Relaxed structures: BaTiS3

In BaTiS3, every S atom was replaced by O, Se or Te. Each began in the structure of BaTiS3, and the atoms and the lattice relaxed within its symmetry.

BaTiS3 (P3m1), unstable to distortion according to a learned potential, relaxed in r2SCAN (VASP):
{"group": "P3m1", "cell": {"a": 4.36, "c": 7.211}, "sites": [["Ba", "1b", "1/3", "2/3", 0.8119], ["S", "1a", 0, 0, 0.5764], ["S", "1b", "1/3", "2/3", 0.2746], ["S", "1c", "2/3", "1/3", 0.0751], ["Ti", "1a", 0, 0, 0.262]]}

BaTiS3 (P3m1), unstable to distortion according to a learned potential, relaxed in PBEsol (VASP):
{"group": "P3m1", "cell": {"a": 4.306, "c": 7.075}, "sites": [["Ba", "1b", "1/3", "2/3", 0.8136], ["S", "1a", 0, 0, 0.577], ["S", "1b", "1/3", "2/3", 0.2701], ["S", "1c", "2/3", "1/3", 0.0815], ["Ti", "1a", 0, 0, 0.2579]]}

BaTiS3 (P3m1), unstable to distortion according to a learned potential, relaxed in LAK (VASP):
{"group": "P3m1", "cell": {"a": 4.395, "c": 7.342}, "sites": [["Ba", "1b", "1/3", "2/3", 0.8107], ["S", "1a", 0, 0, 0.5762], ["S", "1b", "1/3", "2/3", 0.2783], ["S", "1c", "2/3", "1/3", 0.0697], ["Ti", "1a", 0, 0, 0.265]]}

BaTiO3 (P3m1), unstable to distortion according to a learned potential, relaxed in r2SCAN (VASP):
{"group": "P3m1", "cell": {"a": 3.565, "c": 6.265}, "sites": [["Ba", "1b", "1/3", "2/3", 0.8022], ["O", "1a", 0, 0, 0.5598], ["O", "1b", "1/3", "2/3", 0.295], ["O", "1c", "2/3", "1/3", 0.0661], ["Ti", "1a", 0, 0, 0.2769]]}

BaTiO3 (P3m1), unstable to distortion according to a learned potential, relaxed in LAK (VASP):
{"group": "P3m1", "cell": {"a": 3.598, "c": 6.337}, "sites": [["Ba", "1b", "1/3", "2/3", 0.8014], ["O", "1a", 0, 0, 0.5602], ["O", "1b", "1/3", "2/3", 0.2953], ["O", "1c", "2/3", "1/3", 0.0656], ["Ti", "1a", 0, 0, 0.2776]]}

BaTiSe3 (P3m1), relaxed in LAK (VASP):
{"group": "P3m1", "cell": {"a": 4.625, "c": 7.64}, "sites": [["Ba", "1b", "1/3", "2/3", 0.8116], ["Se", "1a", 0, 0, 0.5799], ["Se", "1b", "1/3", "2/3", 0.2771], ["Se", "1c", "2/3", "1/3", 0.0706], ["Ti", "1a", 0, 0, 0.2608]]}

BaTiTe3 (P3m1), unstable to distortion according to a learned potential, relaxed in LAK (VASP):
{"group": "P3m1", "cell": {"a": 4.984, "c": 8.251}, "sites": [["Ba", "1b", "1/3", "2/3", 0.8159], ["Te", "1a", 0, 0, 0.5823], ["Te", "1b", "1/3", "2/3", 0.2777], ["Te", "1c", "2/3", "1/3", 0.073], ["Ti", "1a", 0, 0, 0.2512]]}

BaTiSe3 (P3m1), held on the lattice of BaTiS3, relaxed in r2SCAN (VASP):
{"group": "P3m1", "cell": {"a": 4.359, "c": 7.212}, "sites": [["Ba", "1b", "1/3", "2/3", 0.8124], ["Se", "1a", 0, 0, 0.5809], ["Se", "1b", "1/3", "2/3", 0.2857], ["Se", "1c", "2/3", "1/3", 0.0708], ["Ti", "1a", 0, 0, 0.2501]]}

BaTiSe3 (P3m1), held on the lattice of BaTiS3, relaxed in PBEsol (VASP):
{"group": "P3m1", "cell": {"a": 4.306, "c": 7.075}, "sites": [["Ba", "1b", "1/3", "2/3", 0.8152], ["Se", "1a", 0, 0, 0.5809], ["Se", "1b", "1/3", "2/3", 0.2842], ["Se", "1c", "2/3", "1/3", 0.0738], ["Ti", "1a", 0, 0, 0.2459]]}

BaTiSe3 (P3m1), held on the lattice of BaTiS3, relaxed in LAK (VASP):
{"group": "P3m1", "cell": {"a": 4.395, "c": 7.342}, "sites": [["Ba", "1b", "1/3", "2/3", 0.8119], ["Se", "1a", 0, 0, 0.5805], ["Se", "1b", "1/3", "2/3", 0.2853], ["Se", "1c", "2/3", "1/3", 0.0702], ["Ti", "1a", 0, 0, 0.252]]}
